Crystal record: Co4PdMn (Cm)

This crystal was derived from Co4PdNi (Cm; itself made from Co by substitution) by replacing Ni by Mn.

We optimised the atoms and lattice with plane-wave PBEsol, keeping the symmetry. We then ran the hybrid HSE06 and r2SCAN on the result. For comparison we relaxed it with the machine-learned potential MACE-MPA-0.

Computing times, on virtual CPUs of a shared Intel Xeon server
Method | k-points | One run
PBEsol | 14×14×14 | 2.8 min on 8 CPUs
r2SCAN | 14×14×14 | 2.9 min on 8 CPUs
HSE06 | 11×11×11 | 5.2 min on 16 CPUs
MACE-MPA-0 | n/a | under 1 s on 1 CPU
PBEsol+DMFT (w2dynamics) | 14×14×14 | not given
One run is the wall time to compute the 6-atom cell from scratch, at fixed geometry with those k-points, plus any analysis of its bands, orbitals and charges, which differs between methods. DMFT's k-points and times are for primitive cells, which can have fewer atoms, and one run covers its bands and all the iterations of its loop.

The formation energy's elemental references include antiferromagnetic fcc Mn. HSE06 tends to make a metal's bands too wide and its moments too large, so a GGA is often nearer to measurement. The density of states is a broadened average over interpolated bands, and can be 20% or more from the value at the Fermi level itself. The spins were started parallel, and another order may lie lower.

The crystal is monoclinic (Cm). Its primitive cell in JSON:
{"lattice_angstrom": [[0.0, -2.5155, 0.0], [-4.1471, 1.2577, -0.0152], [-1.1542, 1.2577, -6.415]], "species": ["Co", "Co", "Co", "Co", "Mn", "Pd"], "fractional": [[0.662, 0.0025, 0.3215], [0.999, 0.5126, 0.4854], [0.6684, 0.4893, 0.8475], [0.3326, 0.4974, 0.1677], [0.0046, 0.9973, 0.012], [0.3335, 0.001, 0.666]]}

At 0 K, MACE-MPA-0 finds no imaginary vibration in a supercell of 48 atoms. In PBEsol it is unstable against its elements.

Property | Method and value
Formation energy (eV/atom) | MACE-MPA-0 gives 0.091
Spin moment per atom (μB) | HSE06 gives 1.93, r2SCAN gives 1.81
Volume per atom (Å³) | MACE-MPA-0 gives 12.15
Bulk modulus (GPa) | MACE-MPA-0 gives 144
Density of states at E_F (states/eV per atom) | HSE06 gives 0.25, r2SCAN gives 0.88

Dynamical mean-field theory (PBEsol+DMFT in w2dynamics; U = 7.3 eV and J = 0.88 eV on Co d; U = 6 eV and J = 0.76 eV on Mn d; U = 5.1 eV and J = 0.7 eV on Pd d) describes the paramagnet at 600 K. Such results depend on U and J. The paramagnet is a metal whose quasiparticles are damped, so its mass enhancement is rough. It has a mass enhancement of 2.5 and unscreened d moments of up to 2.1 μB.